Relaxed structures: In2Ga2Se3Te

One point defect at a time was put into In2Ga2Se3Te: Te-on-Se antisite (site 3 of 3); Ga interstitial. The perfect cell has 32 atoms. Its lattice was held, and the atoms relaxed.

In2Ga2Se3Te (R3m), relaxed in r2SCAN+rVV10:
{"group": "R3m", "cell": {"a": 3.954, "c": 50.065}, "sites": [["Ga", "3a", 0, 0, 0.4462], ["Ga", "3a", 0, 0, 0.9419], ["In", "3a", 0, 0, 0.4985], ["In", "3a", 0, 0, 0.994], ["Se", "3a", 0, 0, 0.0914], ["Se", "3a", 0, 0, 0.1911], ["Se", "3a", 0, 0, 0.5871], ["Te", "3a", 0, 0, 0.692]]}

A neutral Te-on-Se antisite (site 3 of 3) in In2Ga2Se3Te (R3m), 32-atom cell, relaxed in r2SCAN+D3(BJ):
{"group": "R3m", "cell": {"a": 7.917, "c": 50.112}, "sites": [["Ga", "3a", 0, 0, 0.4471], ["Ga", "3a", 0, 0, 0.9417], ["Ga", "9b", 0.009, 0.5045, 0.4471], ["Ga", "9b", 0.1671, 0.3341, 0.2748], ["In", "3a", 0, 0, 0.4993], ["In", "3a", 0, 0, 0.9936], ["In", "9b", 0.0028, 0.5014, 0.4991], ["In", "9b", 0.1677, 0.3354, 0.3266], ["Se", "3a", 0, 0, 0.191], ["Se", "3a", 0, 0, 0.5867], ["Se", "9b", 0.0001, 0.5001, 0.587], ["Se", "9b", 0.0007, 0.5003, 0.1919], ["Se", "9b", 0.1669, 0.3338, 0.4255], ["Te", "3a", 0, 0, 0.0885], ["Te", "3a", 0, 0, 0.6917], ["Te", "9b", 0.1676, 0.3353, 0.0245]]}

A neutral Te-on-Se antisite (site 3 of 3) in In2Ga2Se3Te (R3m), 32-atom cell, relaxed in PBE+D3(BJ):
{"group": "R3m", "cell": {"a": 7.947, "c": 49.095}, "sites": [["Ga", "3a", 0, 0, 0.446], ["Ga", "3a", 0, 0, 0.9413], ["Ga", "9b", 0.0096, 0.5048, 0.4462], ["Ga", "9b", 0.1672, 0.3343, 0.2744], ["In", "3a", 0, 0, 0.4995], ["In", "3a", 0, 0, 0.9946], ["In", "9b", 0.0033, 0.5017, 0.4995], ["In", "9b", 0.1681, 0.3362, 0.3275], ["Se", "3a", 0, 0, 0.1921], ["Se", "3a", 0, 0, 0.5854], ["Se", "9b", 0.0001, 0.5001, 0.5858], ["Se", "9b", 0.001, 0.5005, 0.1932], ["Se", "9b", 0.1669, 0.3338, 0.4236], ["Te", "3a", 0, 0, 0.0869], ["Te", "3a", 0, 0, 0.6938], ["Te", "9b", 0.1679, 0.3358, 0.0264]]}

A neutral Te-on-Se antisite (site 3 of 3) in In2Ga2Se3Te (R3m), 32-atom cell, relaxed in r2SCAN+rVV10:
{"group": "R3m", "cell": {"a": 7.908, "c": 50.065}, "sites": [["Ga", "3a", 0, 0, 0.447], ["Ga", "3a", 0, 0, 0.9416], ["Ga", "9b", 0.009, 0.5045, 0.4471], ["Ga", "9b", 0.1671, 0.3342, 0.2747], ["In", "3a", 0, 0, 0.4993], ["In", "3a", 0, 0, 0.9936], ["In", "9b", 0.0029, 0.5014, 0.4992], ["In", "9b", 0.1678, 0.3356, 0.3267], ["Se", "3a", 0, 0, 0.1911], ["Se", "3a", 0, 0, 0.5865], ["Se", "9b", 0, 0.5, 0.5868], ["Se", "9b", 0.0007, 0.5003, 0.1921], ["Se", "9b", 0.1669, 0.3338, 0.4253], ["Te", "3a", 0, 0, 0.0884], ["Te", "3a", 0, 0, 0.6919], ["Te", "9b", 0.1676, 0.3352, 0.0246]]}

A neutral Ga interstitial in In2Ga2Se3Te (R3m), 32-atom cell, relaxed in r2SCAN+D3(BJ):
{"group": "R3m", "cell": {"a": 7.917, "c": 50.112}, "sites": [["Ga", "3a", 0, 0, 0.4363], ["Ga", "3a", 0, 0, 0.8887], ["Ga", "3a", 0, 0, 0.9502], ["Ga", "9b", 0.1671, 0.3341, 0.7738], ["Ga", "9b", 0.1699, 0.3397, 0.2813], ["In", "3a", 0, 0, 0.0019], ["In", "3a", 0, 0, 0.4876], ["In", "9b", 0.1685, 0.337, 0.3334], ["In", "9b", 0.1691, 0.3381, 0.826], ["Se", "3a", 0, 0, 0.0863], ["Se", "3a", 0, 0, 0.5922], ["Se", "3a", 0, 0, 0.6932], ["Se", "9b", 0.0028, 0.5014, 0.5944], ["Se", "9b", 0.1689, 0.3378, 0.0261], ["Se", "9b", 0.1698, 0.3396, 0.4188], ["Te", "3a", 0, 0, 0.1921], ["Te", "9b", 0.0147, 0.5074, 0.1898]]}

A neutral Ga interstitial in In2Ga2Se3Te (R3m), 32-atom cell, relaxed in PBE+D3(BJ):
{"group": "R3m", "cell": {"a": 7.947, "c": 49.095}, "sites": [["Ga", "3a", 0, 0, 0.3881], ["Ga", "3a", 0, 0, 0.4501], ["Ga", "3a", 0, 0, 0.9345], ["Ga", "9b", 0.1674, 0.3347, 0.2737], ["Ga", "9b", 0.1703, 0.3405, 0.7804], ["In", "3a", 0, 0, 0.503], ["In", "3a", 0, 0, 0.9869], ["In", "9b", 0.1687, 0.3373, 0.8337], ["In", "9b", 0.1695, 0.3389, 0.3271], ["Se", "3a", 0, 0, 0.0902], ["Se", "3a", 0, 0, 0.1945], ["Se", "3a", 0, 0, 0.5851], ["Se", "9b", 0.0031, 0.5016, 0.093], ["Se", "9b", 0.1697, 0.3394, 0.5275], ["Se", "9b", 0.171, 0.3421, 0.9174], ["Te", "3a", 0, 0, 0.6945], ["Te", "9b", 0.0204, 0.5102, 0.6913]]}

A neutral Ga interstitial in In2Ga2Se3Te (R3m), 32-atom cell, relaxed in r2SCAN+rVV10:
{"group": "R3m", "cell": {"a": 7.908, "c": 50.065}, "sites": [["Ga", "3a", 0, 0, 0.3886], ["Ga", "3a", 0, 0, 0.4503], ["Ga", "3a", 0, 0, 0.9361], ["Ga", "9b", 0.167, 0.334, 0.2738], ["Ga", "9b", 0.1699, 0.3397, 0.7813], ["In", "3a", 0, 0, 0.502], ["In", "3a", 0, 0, 0.9875], ["In", "9b", 0.1685, 0.337, 0.8334], ["In", "9b", 0.169, 0.3379, 0.326], ["Se", "3a", 0, 0, 0.092], ["Se", "3a", 0, 0, 0.1934], ["Se", "3a", 0, 0, 0.5861], ["Se", "9b", 0.0029, 0.5014, 0.0943], ["Se", "9b", 0.169, 0.3379, 0.5263], ["Se", "9b", 0.17, 0.34, 0.9186], ["Te", "3a", 0, 0, 0.6922], ["Te", "9b", 0.0154, 0.5077, 0.69]]}
